Relaxed structures: SrCaAuAl

Films of SrCaAuAl with (110) faces were cut to different thicknesses. Each has the bulk's composition, and bare surfaces. Indices refer to the conventional cell of the ordered crystal (Amm2). The in-plane lattice was held at the bulk's, and all atoms relaxed.

SrCaAuAl (Amm2), relaxed in PBEsol:
{"group": "Amm2", "cell": {"a": 4.486, "b": 4.351, "c": 11.56}, "sites": [["Al", "2a", 0, 0, 0.7086], ["Au", "2b", 0.5, 0, 0.5958], ["Ca", "2b", 0.5, 0, 0.2893], ["Sr", "2a", 0, 0, 0.9985]]}

The (110) surface of SrCaAuAl (Amm2), 6.2 Å film, relaxed in r2SCAN:
16
Lattice="6.3537 0 0 0 11.6085 0 0 0 17.6794" pbc="T T F"
Sr 1.278 5.862 6.384
Al 1.2 2.515 6.537
Ca 4.465 3.449 6.664
Au 4.522 6.535 6.821
Sr 2.999 0.036 7.855
Al 2.985 8.208 7.946
Au 6.187 1.151 8.129
Ca 6.121 9.21 8.058
Au 1.489 6.955 9.55
Ca 1.556 3.406 9.622
Al 4.691 2.404 9.733
Sr 4.677 5.84 9.824
Au 3.155 0.731 10.859
Ca 3.212 9.253 11.016
Al 0.123 8.319 11.143
Sr 0.045 0.058 11.295

The (110) surface of SrCaAuAl (Amm2), 6.2 Å film, relaxed in PBEsol:
16
Lattice="6.2489 0 0 0 11.561 0 0 0 17.6794" pbc="T T F"
Sr 1.326 5.834 6.46
Al 1.269 2.507 6.587
Ca 4.451 3.453 6.7
Au 4.507 6.515 6.872
Sr 2.985 0.017 7.854
Al 2.983 8.19 7.991
Au 6.1 1.116 8.129
Ca 6.068 9.183 8.058
Ca 1.482 3.403 9.622
Au 1.45 6.896 9.55
Al 4.567 2.409 9.688
Sr 4.565 5.798 9.826
Au 3.043 0.734 10.807
Ca 3.099 9.233 10.979
Al 0.032 8.288 11.093
Sr 6.224 0.053 11.219

The (110) surface of SrCaAuAl (Amm2), 7.8 Å film, relaxed in r2SCAN:
20
Lattice="6.3537 0 0 0 11.6085 0 0 0 19.2392" pbc="T T F"
Sr 1.232 5.898 6.351
Ca 4.457 3.402 6.53
Al 1.228 2.508 6.557
Au 4.416 6.594 6.69
Sr 2.913 0.007 7.978
Al 2.89 8.228 8.005
Au 6.136 1.092 8.061
Ca 6.045 9.192 8.073
Al 4.606 2.385 9.62
Ca 1.429 3.47 9.62
Sr 4.606 5.79 9.62
Au 1.429 6.927 9.62
Au 3.076 1.092 11.179
Al 6.322 8.228 11.234
Ca 3.167 9.192 11.167
Sr 6.299 0.007 11.261
Au 4.796 6.594 12.549
Al 1.63 2.508 12.682
Ca 4.755 3.402 12.709
Sr 1.627 5.898 12.888

The (110) surface of SrCaAuAl (Amm2), 7.8 Å film, relaxed in PBEsol:
20
Lattice="6.2489 0 0 0 11.561 0 0 0 19.2392" pbc="T T F"
Sr 1.232 5.864 6.43
Al 1.231 2.496 6.612
Ca 4.398 3.405 6.584
Au 4.365 6.571 6.725
Sr 2.883 0.005 8.025
Al 2.872 8.212 8.04
Au 6.035 1.04 8.086
Ca 5.971 9.169 8.075
Al 4.53 2.403 9.62
Ca 1.406 3.478 9.62
Sr 4.53 5.762 9.62
Au 1.406 6.872 9.62
Sr 6.177 0.005 11.215
Au 3.025 1.04 11.153
Al 6.188 8.212 11.199
Ca 3.089 9.169 11.165
Au 4.695 6.571 12.514
Al 1.58 2.496 12.627
Ca 4.662 3.405 12.655
Sr 1.579 5.864 12.809

The (110) surface of SrCaAuAl (Amm2), 9.4 Å film, relaxed in r2SCAN:
24
Lattice="6.3537 0 0 0 11.6085 0 0 0 20.7989" pbc="T T F"
Sr 1.382 5.895 6.351
Al 1.432 2.54 6.536
Ca 4.611 3.434 6.553
Au 4.567 6.599 6.796
Sr 2.983 11.591 7.892
Au 6.194 1.209 7.998
Ca 6.122 9.088 8.01
Al 2.984 8.22 8.064
Al 4.514 2.37 9.6
Ca 1.364 3.429 9.615
Au 1.403 6.911 9.594
Sr 4.551 5.772 9.757
Sr 6.196 11.576 11.041
Au 2.99 1.106 11.204
Al 6.234 8.174 11.199
Ca 3.029 9.233 11.184
Al 1.41 2.416 12.735
Ca 4.625 3.284 12.789
Au 4.553 7.014 12.801
Sr 1.411 5.787 12.907
Au 6.18 0.794 14.003
Ca 6.137 9.238 14.246
Al 2.961 8.344 14.263
Sr 3.011 0.091 14.448

The (110) surface of SrCaAuAl (Amm2), 9.4 Å film, relaxed in PBEsol:
24
Lattice="6.2489 0 0 0 11.561 0 0 0 20.7989" pbc="T T F"
Sr 1.182 5.864 6.44
Al 1.164 2.509 6.589
Ca 4.326 3.44 6.667
Au 4.331 6.575 6.829
Sr 2.808 0.017 7.988
Au 5.933 1.093 8.034
Ca 5.9 9.117 8.01
Al 2.795 8.21 8.104
Ca 1.322 3.457 9.624
Au 1.308 6.766 9.582
Al 4.436 2.411 9.672
Sr 4.442 5.761 9.748
Al 6.134 8.192 11.127
Sr 6.128 11.542 11.051
Au 3.014 0.986 11.217
Ca 2.999 9.238 11.175
Al 1.526 2.43 12.695
Ca 4.67 3.337 12.789
Sr 1.514 5.798 12.811
Au 4.637 6.873 12.765
Au 6.239 0.795 13.97
Ca 6.244 9.22 14.132
Al 3.157 8.289 14.21
Sr 3.139 0.084 14.359

The (110) surface of SrCaAuAl (Amm2), 10.9 Å film, relaxed in r2SCAN:
28
Lattice="6.3537 0 0 0 11.6085 0 0 0 22.3587" pbc="T T F"
Sr 1.149 5.844 6.348
Al 1.104 2.444 6.468
Ca 4.341 3.384 6.568
Au 4.347 6.552 6.718
Sr 2.848 0.025 7.951
Au 6.006 1.139 8.037
Al 2.836 8.225 7.972
Ca 5.969 9.19 8.024
Au 1.288 6.961 9.522
Ca 1.333 3.404 9.554
Al 4.512 2.43 9.682
Sr 4.513 5.837 9.676
Sr 6.141 0.004 11.179
Au 2.964 1.023 11.179
Al 6.141 8.266 11.179
Ca 2.964 9.219 11.179
Al 1.417 2.43 12.677
Sr 1.416 5.837 12.682
Ca 4.596 3.404 12.805
Au 4.641 6.961 12.837
Au 6.277 1.139 14.322
Ca 6.314 9.19 14.334
Sr 3.081 0.025 14.408
Al 3.093 8.225 14.386
Au 1.582 6.552 15.641
Ca 1.587 3.384 15.791
Al 4.825 2.444 15.891
Sr 4.78 5.844 16.011

The (110) surface of SrCaAuAl (Amm2), 10.9 Å film, relaxed in PBEsol:
28
Lattice="6.2489 0 0 0 11.561 0 0 0 22.3587" pbc="T T F"
Sr 1.175 5.821 6.439
Al 1.122 2.443 6.54
Ca 4.304 3.383 6.661
Au 4.32 6.531 6.788
Sr 2.829 0.033 8.03
Al 2.84 8.21 8.03
Au 5.932 1.076 8.077
Ca 5.918 9.17 8.054
Au 1.28 6.906 9.542
Ca 1.356 3.409 9.568
Al 4.496 2.437 9.73
Sr 4.456 5.797 9.709
Au 2.916 1.001 11.179
Al 6.04 8.24 11.179
Ca 2.916 9.196 11.179
Sr 6.04 11.544 11.179
Al 1.335 2.437 12.629
Sr 1.375 5.797 12.649
Ca 4.475 3.409 12.791
Au 4.551 6.906 12.817
Sr 3.002 0.033 14.329
Au 6.148 1.076 14.282
Al 2.991 8.21 14.329
Ca 6.162 9.17 14.305
Au 1.511 6.531 15.571
Ca 1.528 3.383 15.698
Al 4.709 2.443 15.818
Sr 4.656 5.821 15.92
